Relaxed structures: Ru

In pure Ru, one Ru atom in 36 was replaced by Mn or Ir. All runs used one cell of 36 atoms, in which the atoms and the lattice relaxed.

Mn substituting for Ru in Ru (P63/mmc), 1 in 36, relaxed in r2SCAN:
{"group": "P-6m2", "cell": {"a": 8.09, "c": 8.519}, "sites": [["Mn", "1a", 0, 0, 0], ["Ru", "1b", 0, 0, 0.5], ["Ru", "1c", "1/3", "2/3", 0], ["Ru", "1d", "1/3", "2/3", 0.5], ["Ru", "1e", "2/3", "1/3", 0], ["Ru", "1f", "2/3", "1/3", 0.5], ["Ru", "6l", 0.3315, 0.0006, 0], ["Ru", "6m", 0.0001, 0.333, 0.5], ["Ru", "6n", 0.1098, 0.2196, 0.2475], ["Ru", "6n", 0.1113, 0.5556, 0.2496], ["Ru", "6n", 0.4442, 0.2221, 0.25]]}

Mn substituting for Ru in Ru (P63/mmc), 1 in 36, relaxed in PBEsol:
{"group": "P-6m2", "cell": {"a": 8.053, "c": 8.489}, "sites": [["Mn", "1a", 0, 0, 0], ["Ru", "1b", 0, 0, 0.5], ["Ru", "1c", "1/3", "2/3", 0], ["Ru", "1d", "1/3", "2/3", 0.5], ["Ru", "1e", "2/3", "1/3", 0], ["Ru", "1f", "2/3", "1/3", 0.5], ["Ru", "6l", 0.3315, 0.0005, 0], ["Ru", "6m", 0.0001, 0.333, 0.5], ["Ru", "6n", 0.1099, 0.2197, 0.2475], ["Ru", "6n", 0.1113, 0.5556, 0.2496], ["Ru", "6n", 0.4442, 0.2221, 0.2499]]}

Mn substituting for Ru in Ru (P63/mmc), 1 in 36, relaxed in HSE06:
{"group": "P-6m2", "cell": {"a": 8.034, "c": 8.447}, "sites": [["Mn", "1a", 0, 0, 0], ["Ru", "1b", 0, 0, 0.5], ["Ru", "1c", "1/3", "2/3", 0], ["Ru", "1d", "1/3", "2/3", 0.5], ["Ru", "1e", "2/3", "1/3", 0], ["Ru", "1f", "2/3", "1/3", 0.5], ["Ru", "6l", 0.3315, 0.0006, 0], ["Ru", "6m", 0.3328, 0, 0.5], ["Ru", "6n", 0.1097, 0.2195, 0.2473], ["Ru", "6n", 0.1114, 0.5557, 0.2495], ["Ru", "6n", 0.4441, 0.2221, 0.2499]]}

Ir substituting for Ru in Ru (P63/mmc), 1 in 36, relaxed in r2SCAN:
{"group": "P-6m2", "cell": {"a": 8.113, "c": 8.53}, "sites": [["Ir", "1a", 0, 0, 0], ["Ru", "1b", 0, 0, 0.5], ["Ru", "1c", "1/3", "2/3", 0], ["Ru", "1d", "1/3", "2/3", 0.5], ["Ru", "1e", "2/3", "1/3", 0], ["Ru", "1f", "2/3", "1/3", 0.5], ["Ru", "6l", 0.0002, 0.3343, 0], ["Ru", "6m", 0.0002, 0.3337, 0.5], ["Ru", "6n", 0.111, 0.5555, 0.2501], ["Ru", "6n", 0.1115, 0.223, 0.2508], ["Ru", "6n", 0.4449, 0.2225, 0.2503]]}

Ir substituting for Ru in Ru (P63/mmc), 1 in 36, relaxed in PBEsol:
{"group": "P-6m2", "cell": {"a": 8.076, "c": 8.5}, "sites": [["Ir", "1a", 0, 0, 0], ["Ru", "1b", 0, 0, 0.5], ["Ru", "1c", "1/3", "2/3", 0], ["Ru", "1d", "1/3", "2/3", 0.5], ["Ru", "1e", "2/3", "1/3", 0], ["Ru", "1f", "2/3", "1/3", 0.5], ["Ru", "6l", 0.0001, 0.3343, 0], ["Ru", "6m", 0.0002, 0.3336, 0.5], ["Ru", "6n", 0.111, 0.5555, 0.2501], ["Ru", "6n", 0.1115, 0.2229, 0.2508], ["Ru", "6n", 0.4449, 0.2225, 0.2503]]}

Ir substituting for Ru in Ru (P63/mmc), 1 in 36, relaxed in HSE06:
{"group": "P-6m2", "cell": {"a": 8.059, "c": 8.457}, "sites": [["Ir", "1a", 0, 0, 0], ["Ru", "1b", 0, 0, 0.5], ["Ru", "1c", "1/3", "2/3", 0], ["Ru", "1d", "1/3", "2/3", 0.5], ["Ru", "1e", "2/3", "1/3", 0], ["Ru", "1f", "2/3", "1/3", 0.5], ["Ru", "6l", 0.0002, 0.3343, 0], ["Ru", "6m", 0.0003, 0.3338, 0.5], ["Ru", "6n", 0.1109, 0.5555, 0.2501], ["Ru", "6n", 0.1115, 0.2231, 0.251], ["Ru", "6n", 0.445, 0.2225, 0.2503]]}
